Zr2CoNiGe2 (Pmc21)

Zr2CoNiGe2 was modelled from ZrCoGe (Pnma) by making a 1 + 1 superlattice of Co and Ni (010) planes.

Structure relaxed by r2SCAN in our DFT code. Relaxed separately: the hybrid HSE06 (our DFT code), PBEsol (our DFT code) and the machine-learned potential SevenNet-0.

Computing times, on virtual CPUs of a shared AMD EPYC server
Method | k-points | One run
r2SCAN (our DFT code) | 9×5×5 | 2.1 min on 1 CPU
r2SCAN (GPAW) | 9×5×5 | not given
PBEsol (our DFT code) | 9×5×5 | 86 s on 1 CPU
MS-B86bl (VASP) | 9×5×5 | not given
r2SCAN+rVV10 (our DFT code) | 9×5×5 | 94 s on 1 CPU
HSE06 (our DFT code) | 9×5×5 | 2.1 min on 8 CPUs
SevenNet-0 | n/a | under 1 s on 1 CPU
One run is the wall time to compute the 12-atom cell from scratch, at fixed geometry with those k-points, plus any analysis of its bands, orbitals and charges, which differs between methods.

The properties listed below are for a state with no moment on Co or Ni. HSE06 tends to make a metal's bands too wide and its moments too large, so a GGA is often nearer to measurement. The density of states is a broadened average over interpolated bands, and can be 20% or more from the value at the Fermi level itself.

The crystal is orthorhombic (Pmc21). Its primitive cell in fractional coordinates:
a, b, c = 3.88, 6.564, 7.274 Å; α, β, γ = 90°, 90°, 90°
Ni 0.75 0.1414 0.5656
Ni 0.75 0.6414 0.9344
Co 0.25 0.8665 0.4367
Co 0.25 0.3665 0.0633
Ge 0.75 0.2689 0.8951
Ge 0.25 0.7282 0.112
Ge 0.25 0.2282 0.388
Ge 0.75 0.7689 0.6049
Zr 0.75 0.5107 0.3035
Zr 0.25 0.4843 0.6932
Zr 0.25 0.9843 0.8068
Zr 0.75 0.0107 0.1965

Property | Method and value
Formation energy (eV/atom) | r2SCAN gives −0.738, HSE06 gives −0.710, PBEsol gives −0.817, SevenNet-0 gives −0.767
Volume per atom (Å³) | r2SCAN gives 15.44, HSE06 gives 15.34, PBEsol gives 15.13, SevenNet-0 gives 15.78
Bulk modulus (GPa) | PBEsol gives 170, SevenNet-0 gives 156
Density of states within 0.4 eV of E_F (states/eV per atom) | r2SCAN gives 0.63, HSE06 gives 0.41, PBEsol gives 0.68
Shear modulus (GPa) | PBEsol gives 90, SevenNet-0 gives 43
Debye temperature from elasticity (K) | PBEsol gives 446, SevenNet-0 gives 313

It has no band gap in r2SCAN, and the states at the Fermi level are mainly Zr d and Co d. It has none in HSE06 either.

At 0 K, PBEsol finds no imaginary vibration at the zone centre.